Relaxed structures: Pb2SeTe

In Pb2SeTe, every Pb atom was replaced by Cd, Sn, Eu or Hg. Each began in the structure of Pb2SeTe, and the atoms and the lattice relaxed within its symmetry.

Hg2SeTe (P4/mmm), unstable to distortion according to a learned potential, relaxed in PBEsol (VASP):
{"group": "P4/mmm", "cell": {"a": 4.146, "c": 5.84}, "sites": [["Hg", "1b", 0, 0, 0.5], ["Hg", "1c", 0.5, 0.5, 0], ["Se", "1d", 0.5, 0.5, 0.5], ["Te", "1a", 0, 0, 0]]}

Sn2SeTe (P4/mmm), held on the lattice of Pb2SeTe, relaxed in PBEsol (VASP):
{"group": "P4/mmm", "cell": {"a": 4.446, "c": 6.287}, "sites": [["Se", "1d", 0.5, 0.5, 0.5], ["Sn", "1b", 0, 0, 0.5], ["Sn", "1c", 0.5, 0.5, 0], ["Te", "1a", 0, 0, 0]]}
